Relaxed structures: CoPtCu2

Films of CoPtCu2 with (100) faces were cut to different thicknesses. Each has the bulk's composition, and bare surfaces. The in-plane lattice was held at the bulk's, and all atoms relaxed.

CoPtCu2 (I-4m2), spin-polarized, relaxed in r2SCAN (VASP):
{"group": "I-4m2", "cell": {"a": 3.696, "c": 7.324}, "sites": [["Co", "2a", 0, 0, 0], ["Cu", "2b", 0, 0, 0.5], ["Cu", "2d", 0, 0.5, 0.75], ["Pt", "2c", 0, 0.5, 0.25]]}

CoPtCu2 (I-4m2), spin-polarized, relaxed in PBEsol (GPAW):
{"group": "I-4m2", "cell": {"a": 3.681, "c": 7.22}, "sites": [["Co", "2a", 0, 0, 0], ["Cu", "2b", 0, 0, 0.5], ["Cu", "2d", 0, 0.5, 0.75], ["Pt", "2c", 0, 0.5, 0.25]]}

The (100) surface of CoPtCu2 (I-4m2), 3.7 Å film, spin-polarized, relaxed in r2SCAN (VASP):
8
Lattice="7.3237 0 0 0 3.6961 0 0 0 14.8405" pbc="T T F"
Cu 5.443 0 6.432
Cu 0.092 1.848 6.458
Co 3.577 1.848 6.548
Pt 1.873 0 6.681
Pt 5.535 1.848 8.159
Co 7.239 0 8.292
Cu 3.754 0 8.382
Cu 1.781 1.848 8.408

The (100) surface of CoPtCu2 (I-4m2), 3.7 Å film, spin-polarized, relaxed in PBEsol (GPAW):
8
Lattice="7.2196 0 0 0 3.681 0 0 0 14.8405" pbc="T T F"
Cu 0.236 1.84 6.267
Cu 5.089 0 6.363
Pt 1.998 0 6.783
Co 3.507 1.84 6.918
Co 7.116 0 7.923
Pt 5.608 1.84 8.057
Cu 1.479 1.84 8.477
Cu 3.846 0 8.574

The (100) surface of CoPtCu2 (I-4m2), 5.5 Å film, spin-polarized, relaxed in r2SCAN (VASP):
12
Lattice="7.3237 0 0 0 3.6961 0 0 0 16.681" pbc="T T F"
Pt 1.849 0 6.513
Cu 5.483 0 6.548
Cu 0.013 1.848 6.477
Co 3.637 1.848 6.545
Co 0.003 0 8.34
Cu 3.665 0 8.34
Cu 1.797 1.848 8.34
Pt 5.527 1.848 8.34
Cu 5.483 0 10.133
Co 3.637 1.848 10.136
Pt 1.849 0 10.168
Cu 0.013 1.848 10.204

The (100) surface of CoPtCu2 (I-4m2), 5.5 Å film, spin-polarized, relaxed in PBEsol (GPAW):
12
Lattice="7.2196 0 0 0 3.681 0 0 0 16.681" pbc="T T F"
Pt 1.838 0 6.532
Cu 5.398 0 6.534
Cu 0.016 1.84 6.509
Co 3.571 1.84 6.589
Co 0.007 0 8.34
Cu 3.623 0 8.34
Cu 1.776 1.84 8.34
Pt 5.436 1.84 8.34
Pt 1.838 0 10.149
Cu 5.398 0 10.147
Co 3.571 1.84 10.092
Cu 0.016 1.84 10.172

The (100) surface of CoPtCu2 (I-4m2), 7.4 Å film, spin-polarized, relaxed in r2SCAN (VASP):
16
Lattice="7.3237 0 0 0 3.6961 0 0 0 18.5215" pbc="T T F"
Pt 1.842 0 6.516
Cu 5.475 0 6.51
Cu 0.032 1.848 6.464
Co 3.617 1.848 6.52
Co 0.015 0 8.294
Cu 3.658 0 8.343
Pt 5.509 1.848 8.269
Cu 1.825 1.848 8.355
Cu 5.487 0 10.167
Co 3.676 1.848 10.227
Cu 7.32 1.848 10.178
Pt 1.847 0 10.252
Co 7.279 0 12.001
Cu 1.813 1.848 12.012
Pt 5.503 1.848 12.005
Cu 3.694 0 12.058

The (100) surface of CoPtCu2 (I-4m2), 7.4 Å film, spin-polarized, relaxed in PBEsol (GPAW):
16
Lattice="7.2196 0 0 0 3.681 0 0 0 18.5215" pbc="T T F"
Cu 5.354 0 6.496
Cu 0.046 1.84 6.495
Pt 1.865 0 6.57
Co 3.558 1.84 6.613
Co 0.001 0 8.261
Pt 5.42 1.84 8.264
Cu 3.612 0 8.41
Cu 1.802 1.84 8.386
Cu 5.412 0 10.135
Cu 0.002 1.84 10.111
Pt 1.81 0 10.258
Co 3.611 1.84 10.261
Co 7.168 0 11.908
Cu 3.656 0 12.027
Cu 1.744 1.84 12.026
Pt 5.475 1.84 11.951
